Computed properties of ScZn3C2 (P6/mmm)

ScZn3C2 was modelled from LaZn3C2 (P6/mmm; itself made from LaRu3Si2 by substitution) by replacing La by Sc.

PBE: plane-wave DFT (VASP), gave the structure
PET-OMat-S: machine-learned potential, relaxed for itself
r2SCAN+rVV10: meta-GGA DFT (our DFT code), relaxed for itself

Computing times, on virtual CPUs of a shared Intel Xeon (Granite Rapids) server
Method | k-points | One run
PBE (VASP) | 8×8×11 | not given
r2SCAN+rVV10 (our DFT code) | 8×8×11 | 1.7 min on 1 CPU
PET-OMat-S | n/a | 2.5 s on 1 CPU
One run is the wall time to compute the 6-atom cell from scratch, at fixed geometry with those k-points, plus any analysis of its bands, orbitals and charges, which differs between methods.

A machine-learned potential finds that this structure, once disturbed, distorts and gains at least 396 meV per atom. The density of states is a broadened average over interpolated bands, and can be 20% or more from the value at the Fermi level itself. In a related crystal, the density of states at E_F still moved on a denser k-mesh. The formation energy's elemental references include diamond-cubic C.

data_ScZn3C2
_symmetry_space_group_name_H-M 'P6/mmm'
_symmetry_Int_Tables_number 191
_cell_length_a 5.16
_cell_length_b 5.16
_cell_length_c 3.257
_cell_angle_alpha 90
_cell_angle_beta 90
_cell_angle_gamma 120
loop_
_atom_site_label
_atom_site_fract_x
_atom_site_fract_y
_atom_site_fract_z
C1 0.3333 0.6667 0
Zn1 0 0.5 0.5
Sc1 0 0 0

Property | PBE | PET-OMat-S | r2SCAN+rVV10
Formation energy (eV/atom) | 0.688 | 0.700 | 0.622
Volume per atom (Å³) | 12.52 | 12.50 | 12.04
Bulk modulus (GPa) | n/a | 125 | n/a
Density of states at E_F (states/eV per atom) | 0.43 | n/a | 0.39
Highest phonon at Γ (cm⁻¹) | n/a | 458 | n/a

It has no band gap in PBE, and the states at the Fermi level are mainly Sc d and C p.

At 0 K, local-orbital WC in the program SIESTA finds it unstable, with imaginary vibration at the zone centre (down to 73i cm⁻¹). In PBE it is unstable against its elements.